Computed properties of Ge4SF6 (R3)

The starting structure is a calculated one from the Alexandria database (agm002148947).

r2SCAN+D3(BJ): meta-GGA DFT (our DFT code), gave the structure
HSE06+D3(BJ): hybrid DFT (our DFT code), relaxed for itself
rVV10: plane-wave DFT (our DFT code), relaxed for itself

Computing times, on virtual CPUs of a shared AMD EPYC server
Method | k-points | One run
r2SCAN+D3(BJ) (our DFT code) | 5×5×5 | 49 s on 1 CPU
rVV10 (our DFT code) | 5×5×5 | 29 s on 1 CPU
r2SCAN+rVV10 (VASP) | 5×5×5 | not given
mTASK (VASP) | 5×5×5 | not given
N12-SX (VASP) | 3×3×3 | not given
HSE06+D3(BJ) (our DFT code) | 3×3×3 | 57 s on 1 CPU
HSE06+D3(BJ) (VASP) | 3×3×3 | not given
One run is the wall time to compute the 11-atom cell from scratch, at fixed geometry with those k-points, plus any analysis of its bands, orbitals and charges, which differs between methods. Semilocal runs correct the energies, forces and stresses of HSE06+D3(BJ) (our DFT code) and HSE06+D3(BJ) (VASP) for a coarse k-mesh, and a single run's time leaves them out.

The formation energy's elemental references include the S8 molecule. HSE06+D3(BJ) (our DFT code): In tests on layered crystals, this functional made a layer's own lattice about 1% too small, and put the layers about 3% too close. The HSE06+D3(BJ) k-mesh is coarse, which can put its gap about 0.05 eV off.

The crystal is trigonal (R3). Its primitive cell in POSCAR format:
Ge4SF6
1.0
4.1934 2.421 3.2141
-4.1934 2.421 3.2141
0 -4.8421 3.2141
F S Ge
6 1 4
Direct
0.9171 0.6009 0.2004
0.2004 0.9171 0.6009
0.6009 0.2004 0.9171
0.1543 0.2789 0.9183
0.9183 0.1543 0.2789
0.2789 0.9183 0.1543
0.4009 0.4009 0.4009
0.9934 0.9934 0.9934
0.9901 0.4533 0.4615
0.4615 0.9901 0.4533
0.4533 0.4615 0.9901

Property | r2SCAN+D3(BJ) | HSE06+D3(BJ) | rVV10
Band gap (eV) | 3.47 | 4.16 | 2.87
Formation energy (eV/atom) | −1.792 | −1.729 | −1.853
Volume per atom (Å³) | 17.80 | 18.10 | 17.30
Bulk modulus (GPa) | n/a | 12 | 21
Harmonic-mean electron mass (m_e) | 0.923 | 0.915 | 0.900
Harmonic-mean hole mass (m_e) | 1.29 | n/a | 1.24

In r2SCAN+D3(BJ) the gap is indirect; the valence edge is mainly S p and Ge s; the conduction edge is mainly Ge p. Local-orbital LDA in the program CP2K disagrees on the volume per atom, giving 15.49 Å³.

At 0 K, r2SCAN+D3(BJ) finds no imaginary vibration at the zone centre.